MnLi3Zn4 (P4/mmm)

This crystal was derived from MnAg3Zn4 (P4/mmm) by replacing Ag by Li.

Method
The geometry is from PBEsol (VASP, 520 eV cutoff) under symmetry constraints. Values from the machine-learned potential MACE-MPA-0 follow a separate relaxation.

Computing times, on virtual CPUs of a shared AMD EPYC server
Method | k-points | One run
PBEsol (VASP) | 13×13×3 | not given
TPSS (Quantum ESPRESSO) | 13×13×3 | 25 min on 12 CPUs
MACE-MPA-0 | n/a | under 1 s on 1 CPU
PBEsol+DMFT (w2dynamics) | 14×14×2 | not given
One run is the wall time to compute the 8-atom cell from scratch, at fixed geometry with those k-points, plus any analysis of its bands, orbitals and charges, which differs between methods. DMFT's k-points and times are for primitive cells, which can have fewer atoms, and one run covers its bands and all the iterations of its loop.

The formation energy's elemental references include antiferromagnetic fcc Mn. The anisotropy is the energy with the spins across an axis, as a mean over such directions, less that with them along it. Here that axis is the crystal's main axis of symmetry. It is the spin-orbit part alone, with no dipolar or shape energy, for a perfectly ordered crystal at 0 K, from the magnetic force theorem on a finer k-mesh than the one listed (in the first method, 24×24×4). In tests on 17 metals, PBEsol gave the measured sign for 16, but came within a factor of two for only 10. The spins were started parallel, and another order may lie lower.

Structure
data_MnLi3Zn4
_symmetry_space_group_name_H-M 'P4/mmm'
_symmetry_Int_Tables_number 123
_cell_length_a 2.707
_cell_length_b 2.707
_cell_length_c 15.126
_cell_angle_alpha 90
_cell_angle_beta 90
_cell_angle_gamma 90
loop_
_atom_site_label
_atom_site_fract_x
_atom_site_fract_y
_atom_site_fract_z
Mn1 0 0 0
Zn1 0.5 0.5 0.114
Zn2 0.5 0.5 0.3689
Li1 0 0 0.5
Li2 0 0 0.2407

Properties
Formation energy (eV/atom): PBEsol gives −0.078, MACE-MPA-0 gives −0.113
Spin moment per atom (μB): PBEsol gives 0.33
Volume per atom (Å³): PBEsol gives 13.85, MACE-MPA-0 gives 14.67
Magnetocrystalline anisotropy (positive for an easy axis), in meV/atom: PBEsol gives 0.056

It has no band gap in PBEsol, and the states at the Fermi level are mainly Mn d and Zn p. Dynamical mean-field theory (PBEsol+DMFT in w2dynamics; U = 6 eV and J = 0.76 eV on Mn d) describes the paramagnet at 600 K. Such results depend on U and J. The paramagnet is a bad metal, in which d electrons of Mn scatter too strongly to form quasiparticles, so it has no mass enhancement. It has unscreened d moments of up to 2.7 μB.

Stability
At 0 K, MACE-MPA-0 finds no imaginary vibration in a supercell of 32 atoms.